Magnetic moments of Cd2FeNiO5 (Ima2)

The starting structure is that of Ca2MnAlO5 (Ima2), with Al replaced by Fe, Mn replaced by Ni, and Ca replaced by Cd.

VASP relaxed the atoms and the lattice in PBE+U, with PBE PAW potentials (O, Fe_pv, Ni_pv, Cd), a 520 eV cutoff, Gaussian smearing of 0.05 eV, U = 5.3 eV on Fe d, U = 6.2 eV on Ni d and 4×4×4 k-points along the computed cell's own vectors. r2SCAN was run once at that geometry, with no U, from the same starting spins. The spins are collinear and spin–orbit coupling is left out, so no moment has an orbital part. An atom's moment is the part within a sphere round it, so the atoms' moments needn't add up to the cell's. In a test, such moments on V to Ni lay typically 0.2 to 0.4 μB from measured ordered moments. In a test, a search of spin orders like the one below ended with antiparallel spins for three in four known antiferromagnets, and with parallel ones for seven in eight ferromagnets.

Computing times, on virtual CPUs of a shared Intel Xeon server
Method | k-points | Work | Runs | Total CPU time
PBE+U (VASP) | 4×4×4 | 1 cell of 18 atoms, relaxed | 16 | 6.3 h
r2SCAN (VASP) | 4×4×4 | 1 cell of 18 atoms, fixed geometry | 1 | 53 min
A total includes any relaxation, mostly from another method's geometry, and further runs for band edges, spin states, other properties or references, whose cells and meshes can differ.

In a metal, r2SCAN tends to overstate moments. The PBE+U formation energy is against the pure elements, each relaxed by the same method but with no U on Fe or Ni. It includes the fitted corrections of Wang et al. (2021) that the Materials Project uses: −0.687 eV for each O, −2.256 eV for each Fe and −2.541 eV for each Ni. In a test on known compounds, such values lay typically 0.05 eV per atom from measured enthalpies, and over 0.18 in one case of ten. It doesn't show whether the crystal is stable against other compounds.

Property | Method and value
Net spin moment of the 18-atom cell | PBE+U gives 8.00 μB, r2SCAN gives 7.67 μB
Formation energy | PBE+U gives −1.274 eV/atom
Volume | PBE+U gives 12.37 Å³ per atom

In PBE+U the state given has antiparallel spins that don't cancel, and no gap or one of under 0.1 eV. Its spins started with sizes of 5 μB on Fe and 3 μB on Ni. The crystal was first relaxed from a start with parallel spins, and two other patterns of signs were then tried at that geometry. The lower lay 10 meV per atom of Fe or Ni below the first state, so it was relaxed in its turn and is the one given. The first had parallel spins, with a net moment of 12.00 μB for this cell. So small a difference leaves the true order open. The relaxation kept the symmetry of the atoms and their starting spins. Any distortions of under 0.02 Å were then averaged out.

The crystal is orthorhombic (Ima2). Its 18-atom cell in JSON:
{"lattice_angstrom": [[0.0, 0.0, 5.4421], [0.0, 5.5373, 0.0], [-7.3865, 2.7686, 2.721]], "species": ["O", "O", "O", "O", "O", "O", "O", "O", "O", "O", "Fe", "Fe", "Ni", "Ni", "Cd", "Cd", "Cd", "Cd"], "fractional": [[0.1375, 0.3799, 0.5], [0.6375, 0.6201, 0.5], [0.3093, 0.957, 0.2812], [0.5905, 0.043, 0.7188], [0.8093, 0.2618, 0.2812], [0.0905, 0.7382, 0.7188], [0.2798, 0.2912, 0.9379], [0.2177, 0.7088, 0.0621], [0.7177, 0.7291, 0.0621], [0.7798, 0.2709, 0.9379], [0.7875, 0.3013, 0.5], [0.2875, 0.6987, 0.5], [0.4939, 0.0, 0.0], [0.9939, 0.5, 0.0], [0.9098, 0.9039, 0.2242], [0.6341, 0.6281, 0.7758], [0.1341, 0.0961, 0.7758], [0.4098, 0.3719, 0.2242]]}

Spin moments in μB, in the same order of atoms:
PBE+U: 0.20 0.20 0.17 0.17 0.17 0.17 0.24 0.24 0.24 0.24 4.22 4.22 −1.53 −1.53 0.02 0.02 0.02 0.02
r2SCAN: 0.26 0.26 0.15 0.15 0.15 0.15 0.07 0.07 0.07 0.07 3.96 3.96 −1.07 −1.07 0.01 0.01 0.01 0.01